Relaxed structures: Nb4AsP3

In Nb4AsP3, one P atom in 12 (site 2 of 3) was replaced by S, Ge or Se. All runs used one cell of 32 atoms, in which the atoms and the lattice relaxed.

Nb4AsP3 (Cc), relaxed in PBE:
{"group": "Cc", "cell": {"a": 9.558, "b": 9.557, "c": 6.23, "beta": 112.54}, "sites": [["As", "4a", 0.3535, 0.1886, 0.1608], ["Nb", "4a", 0.0605, 0.1845, 0.0009], ["Nb", "4a", 0.0665, 0.3125, 0.4952], ["Nb", "4a", 0.31, 0.0649, 0.5016], ["Nb", "4a", 0.311, 0.4426, 0.9942], ["P", "4a", 0.1019, 0.437, 0.1573], ["P", "4a", 0.1029, 0.063, 0.6663], ["P", "4a", 0.3545, 0.3127, 0.6663]]}

S substituting for P (site 2 of 3) in Nb4AsP3 (Cc), 1 in 12, relaxed in PBE:
32
Lattice="-2.391 -5.751 4.7773 2.3841 5.7516 4.7745 -9.5522 0.0008 0.0069" pbc="T T T"
Nb -7.2 0.006 0.025
Nb -9.56 -0.032 2.342
Nb -4.811 0.011 2.404
P -2.395 0.901 2.388
P -7.182 0.958 2.39
Nb -6.004 -2.87 3.55
Nb 1.157 2.88 3.544
Nb -10.709 -2.901 3.584
As -3.583 -1.952 3.58
P -8.364 -1.918 3.577
Nb -3.546 2.85 3.576
As -5.979 3.8 3.592
P -1.201 3.831 3.569
As -7.176 -4.831 4.753
P -2.398 -4.796 4.773
Nb -7.128 -0.025 4.771
Nb -2.424 0.006 4.794
As -0.002 0.924 4.76
P -4.781 0.962 4.77
Nb 0.029 5.728 4.764
Nb -8.397 -2.867 5.942
Nb -1.237 2.884 5.934
Nb -3.595 -2.912 6.008
S -5.98 -1.966 5.958
P -1.218 -1.921 5.957
Nb -5.982 2.842 6.013
P -3.607 3.832 5.958
P 1.181 3.783 5.955
Nb -4.791 -0.036 7.109
Nb -0.044 0.008 7.181
P -7.18 0.912 7.165
P -2.42 0.958 7.159

Ge substituting for P (site 2 of 3) in Nb4AsP3 (Cc), 1 in 12, relaxed in PBE:
32
Lattice="-2.382 -5.7449 4.7939 2.4171 5.7393 4.8046 -9.5985 0.0001 -0.035" pbc="T T T"
Nb -7.222 0.002 -0.022
Nb -9.601 -0.043 2.308
Nb -4.831 0.004 2.405
P -7.222 0.948 2.355
P -2.402 0.91 2.389
Nb -6.033 -2.872 3.487
Nb -10.755 -2.898 3.552
As -3.605 -1.96 3.609
P -8.396 -1.918 3.555
Nb -3.536 2.828 3.637
Nb 1.183 2.885 3.562
As -5.97 3.777 3.558
P -1.192 3.83 3.584
Nb -7.172 0.002 4.732
As -7.172 -4.804 4.778
P -2.379 -4.807 4.779
Nb -2.419 0 4.813
P -4.799 0.931 4.788
As -0.001 0.929 4.771
Nb 0.061 5.708 4.788
Nb -8.475 -2.873 5.921
Nb -3.531 -2.922 6.039
Ge -5.99 -1.984 5.969
P -1.203 -1.91 5.979
Nb -5.986 2.839 6.005
Nb -1.215 2.888 5.965
P -3.598 3.834 5.968
P 1.213 3.769 5.986
Nb -4.751 -0.004 7.154
Nb 0.001 0 7.205
P -7.17 0.894 7.155
P -2.371 0.948 7.188

Se substituting for P (site 2 of 3) in Nb4AsP3 (Cc), 1 in 12, relaxed in PBE:
32
Lattice="-2.3915 -5.7642 4.7881 2.3979 5.7643 4.7914 -9.5795 0.0004 -0.0064" pbc="T T T"
Nb -7.218 0.002 0.005
Nb -9.586 -0.039 2.334
Nb -4.822 0.011 2.411
P -2.396 0.9 2.398
P -7.21 0.955 2.375
Nb -6.022 -2.893 3.509
Nb -10.739 -2.908 3.58
As -3.594 -1.965 3.593
P -8.387 -1.92 3.575
Nb -3.544 2.839 3.627
Nb 1.167 2.889 3.555
As -5.986 3.798 3.587
P -1.197 3.845 3.58
As -7.188 -4.837 4.77
P -2.391 -4.821 4.778
Nb -7.168 0.012 4.751
Nb -2.429 0.001 4.807
As -0.012 0.934 4.768
P -4.794 0.96 4.785
Nb 0.04 5.741 4.781
Nb -8.459 -2.888 5.942
Nb -3.553 -2.939 6.028
Se -5.992 -1.977 5.969
P -1.215 -1.918 5.973
Nb -5.99 2.854 6.019
Nb -1.231 2.896 5.952
P -3.607 3.85 5.971
P 1.192 3.79 5.973
Nb -4.77 -0.001 7.146
Nb -0.024 0.006 7.197
P -7.187 0.923 7.172
P -2.398 0.956 7.176
